Fe4CoPt2Ni (Amm2)

The starting structure is that of CoFe (Pm-3m), with 1/2 of the Co replaced by Pt and 1/4 of the Co replaced by Ni in one ordered arrangement.

Method
We optimised the atoms and lattice with plane-wave PBEsol in VASP, keeping the symmetry. For comparison we relaxed it with the machine-learned potential PET-OMat-S.

Computing times, on virtual CPUs of a shared server
Method | k-points | One run
PBEsol (VASP) | 8×8×8 | 2.5 min on 6 CPUs
PET-OMat-S | n/a | under 1 s on 1 CPU
One run is the wall time to compute the 8-atom cell from scratch, at fixed geometry with those k-points, plus any analysis of its bands, orbitals and charges, which differs between methods.

The density of states is a broadened average over interpolated bands, and can be 20% or more from the value at the Fermi level itself. The spins were started parallel, and another order may lie lower.

Structure
Orthorhombic, Amm2 (No. 38), with a = 4.198 Å, b = 5.160 Å, c = 8.947 Å
Fe 4d (0, 0.243, 0.289), 4e (1/2, 0.244, 0.459)
Co 2b (1/2, 0, 0.223)
Ni 2a (0, 0, 0.534)
Pt 2a (0, 0, 0.038), 2b (1/2, 0, 0.709)

Properties
Method | Formation energy (eV/atom) | Bulk modulus (GPa) | Density of states within 0.4 eV of E_F (states/eV per atom)
PBEsol | −0.084 | n/a | 1.06
PET-OMat-S | −0.125 | 297 | n/a

Stability
At 0 K, PET-OMat-S finds no imaginary vibration in a supercell of 64 atoms.